Crystal record: CuInSe2 (I-42m)

The starting structure is a calculated one from the Open Quantum Materials Database.

Method
VASP relaxed the cell in HSE06, with PBE PAW potentials (Cu, Se, In_d), a 500 eV cutoff, Gaussian smearing of 0.02 eV, 25% exact exchange screened at 0.2 1/Å, and energies, forces and stresses corrected to twice the k-points along each axis by r2SCAN's change. A copy was also relaxed with r2SCAN (VASP) and LDA+U (VASP; U = 5.2 eV on Cu d).

Computing times, on virtual CPUs of a shared AMD EPYC server
Method | k-points | One run
HSE06 (VASP) | 2×2×2 | not given
r2SCAN (VASP) | 5×5×5 | not given
LDA+U (VASP) | 5×5×5 | not given
OFR2 (VASP) | 5×5×5 | not given
MS2 (GPAW) | 5×5×5 | 4.9 min on 6 CPUs
One run is the wall time to compute the 8-atom cell from scratch, at fixed geometry with those k-points, plus any analysis of its bands, orbitals and charges, which differs between methods. Semilocal runs correct the energies, forces and stresses of HSE06 (VASP) for a coarse k-mesh, and a single run's time leaves them out.

The HSE06 k-mesh is coarse, which can put its gap about 0.1 eV off.

Structure
data_CuInSe2
_symmetry_space_group_name_H-M 'I-42m'
_symmetry_Int_Tables_number 121
_cell_length_a 5.826
_cell_length_b 5.826
_cell_length_c 12.928
_cell_angle_alpha 90
_cell_angle_beta 90
_cell_angle_gamma 90
loop_
_atom_site_label
_atom_site_fract_x
_atom_site_fract_y
_atom_site_fract_z
Cu1 0 0 0.1033
Se1 0.2743 0.2743 0.1246
In1 0 0.5 0.25

Properties
Property | HSE06 | r2SCAN | LDA+U
Band gap (eV) | 2.28 | 1.37 | 1.24
Formation energy (eV/atom) | −0.520 | −0.478 | n/a
Volume per atom (Å³) | 27.43 | 26.58 | 24.17
Bulk modulus (GPa) | 21 | 24 | 27
Harmonic-mean electron mass (m_e) | n/a | 0.258 | 0.169

In HSE06 the gap is indirect. PBEsol in the program GPAW disagrees on the formation energy, giving −0.315 eV/atom. MS2 in the program GPAW disagrees on the formation energy, giving −0.327 eV/atom. The hybrid ωB97X in the program VASP has no result, as it failed a test of convergence.

Experiment
A sample of this composition has been made, with a cell that fits I-42d (quoted by Mobarak et al., 2020).

Stability
At 0 K, PBEsol in the program GPAW finds no imaginary vibration at the zone centre.